Relaxed structures: Ti6C2N

Films of Ti6C2N with (100) faces were cut to different thicknesses. Each has the bulk's composition, and bare surfaces. The in-plane lattice was held at the bulk's, and all atoms relaxed.

The (100) surface of Ti6C2N (P42/mnm), 5.0 Å film, relaxed in r2SCAN:
18
Lattice="4.9858 0 0 0 9.2896 0 0 0 17.4924" pbc="T T F"
Ti 3.817 4.645 6.806
Ti 3.816 1.521 6.861
Ti 3.816 7.769 6.861
N 4.924 0 7.445
C 4.959 3.08 7.37
C 4.959 6.21 7.37
Ti 1.213 4.645 8.223
Ti 1.205 1.514 8.254
Ti 1.205 7.776 8.254
Ti 3.698 3.131 9.239
Ti 3.698 6.158 9.239
Ti 3.706 0 9.269
N 2.431 4.645 10.048
C 2.467 1.565 10.123
C 2.467 7.724 10.123
Ti 1.323 3.124 10.631
Ti 1.323 6.166 10.631
Ti 1.324 0 10.687

The (100) surface of Ti6C2N (P42/mnm), 5.0 Å film, relaxed in PBEsol:
18
Lattice="4.9535 0 0 0 9.2198 0 0 0 17.4924" pbc="T T F"
Ti 3.781 4.61 6.827
Ti 3.78 1.51 6.881
Ti 3.78 7.71 6.881
C 4.931 3.058 7.399
C 4.931 6.162 7.399
N 4.904 0 7.458
Ti 1.2 1.497 8.244
Ti 1.214 4.61 8.219
Ti 1.2 7.723 8.244
Ti 3.677 3.113 9.248
Ti 3.677 6.107 9.248
Ti 3.691 0 9.273
N 2.427 4.61 10.034
C 2.455 1.552 10.093
C 2.455 7.668 10.093
Ti 1.303 3.1 10.611
Ti 1.303 6.12 10.611
Ti 1.304 0 10.666

The (100) surface of Ti6C2N (P42/mnm), 7.4 Å film, relaxed in r2SCAN:
27
Lattice="4.9858 0 0 0 9.2896 0 0 0 19.9692" pbc="T T F"
Ti 3.85 1.529 6.804
Ti 3.858 4.645 6.754
Ti 3.85 7.76 6.804
C 0.01 3.081 7.327
C 0.01 6.209 7.327
N 4.946 0 7.384
Ti 1.155 1.511 8.287
Ti 1.173 4.645 8.284
Ti 1.155 7.778 8.287
Ti 3.674 0 9.163
Ti 3.669 3.129 9.15
Ti 3.669 6.161 9.15
C 2.493 1.568 9.985
N 2.493 4.645 9.985
C 2.493 7.721 9.985
Ti 1.312 0 10.806
Ti 1.317 3.129 10.819
Ti 1.317 6.161 10.819
Ti 3.831 1.511 11.682
Ti 3.813 4.645 11.685
Ti 3.831 7.778 11.682
N 0.04 0 12.585
C 4.976 3.081 12.642
C 4.976 6.209 12.642
Ti 1.136 1.529 13.166
Ti 1.127 4.645 13.215
Ti 1.136 7.76 13.166

The (100) surface of Ti6C2N (P42/mnm), 7.4 Å film, relaxed in PBEsol:
27
Lattice="4.9535 0 0 0 9.2198 0 0 0 19.9692" pbc="T T F"
Ti 3.796 1.517 6.846
Ti 3.807 4.61 6.791
Ti 3.796 7.703 6.846
N 4.913 0 7.419
C 0.002 3.059 7.367
C 0.002 6.16 7.367
Ti 1.143 1.499 8.289
Ti 1.162 4.61 8.296
Ti 1.143 7.721 8.289
Ti 3.658 0 9.183
Ti 3.652 3.106 9.171
Ti 3.652 6.114 9.171
C 2.477 1.554 9.985
N 2.477 4.61 9.985
C 2.477 7.666 9.985
Ti 1.296 0 10.786
Ti 1.301 3.106 10.799
Ti 1.301 6.114 10.799
Ti 3.811 1.499 11.68
Ti 3.791 4.61 11.673
Ti 3.811 7.721 11.68
N 0.04 0 12.55
C 4.952 3.059 12.602
C 4.952 6.16 12.602
Ti 1.157 1.517 13.123
Ti 1.157 7.703 13.123
Ti 1.146 4.61 13.178
